Crystal record: Mn3Cu4Ge2 (P-62m)

The starting structure is a calculated one from the Alexandria database (agm002162799).

Our DFT code relaxed the cell in r2SCAN, with our DFT code's soft PAW datasets, plane waves to 500 eV, Gaussian smearing of 0.1 eV. A copy was also relaxed with PBEsol (our DFT code) and the machine-learned potential SevenNet-0.

Computing times, on virtual CPUs of a shared AMD EPYC server
Method | k-points | One run
r2SCAN (our DFT code) | 5×5×11 | 2.5 min on 1 CPU
r2SCAN (GPAW) | 5×5×11 | not given
PBEsol (our DFT code) | 5×5×11 | 88 s on 1 CPU
r2SCAN+rVV10 (our DFT code) | 5×5×11 | 1.9 min on 1 CPU
HSE06 (our DFT code) | 5×5×10 | 3.1 min on 12 CPUs
HISS (our DFT code) | 5×5×10 | 3.7 min on 12 CPUs
SevenNet-0 | n/a | under 1 s on 1 CPU
PBEsol+DMFT (w2dynamics) | 12×6×6 | not given
One run is the wall time to compute the 9-atom cell from scratch, at fixed geometry with those k-points, plus any analysis of its bands, orbitals and charges, which differs between methods. DMFT's k-points and times are for primitive cells, which can have fewer atoms, and one run covers its bands and all the iterations of its loop.

r2SCAN tends to overstate a metal's moments. The formation energy's elemental references include antiferromagnetic fcc Mn. Bulk Mn3Cu4Ge2 was computed with parallel spins. At its relaxed geometry under PBEsol, the lower of two antiparallel starts ends about 50 meV per magnetic atom higher, and no other order was tried. That test may not hold for r2SCAN, which finds much larger moments.

The crystal is hexagonal (P-62m). Its primitive cell in extended XYZ format, in Å:
9
Lattice="6.9951 0 0 -3.4976 6.0579 0 0 0 2.8172" pbc="T T T"
Mn -2.221 3.848 0
Mn 4.443 0 0
Mn 1.276 2.21 0
Cu 0 0 0
Cu -1.027 1.778 1.409
Cu 2.053 0 1.409
Cu 2.471 4.28 1.409
Ge 3.498 2.019 1.409
Ge 0 4.039 1.409

Formation energy (eV/atom): r2SCAN gives −0.072, PBEsol gives 0.030, SevenNet-0 gives 0.053
Spin moment per atom (μB): r2SCAN gives 1.19, PBEsol gives 1.00
Volume per atom (Å³): r2SCAN gives 13.26, PBEsol gives 12.42, SevenNet-0 gives 12.82
Bulk modulus (GPa): PBEsol gives 138, SevenNet-0 gives 90

It has no band gap in r2SCAN. It has none in HSE06 or HISS either. Dynamical mean-field theory (PBEsol+DMFT in w2dynamics; U = 6 eV and J = 0.76 eV on Mn d) describes the paramagnet at 600 K. Such results depend on U and J. The paramagnet is a bad metal, in which d electrons of Mn scatter too strongly to form quasiparticles, so it has no mass enhancement. It has unscreened d moments of up to 3.2 μB.

At 0 K, PBEsol finds no imaginary vibration at the zone centre.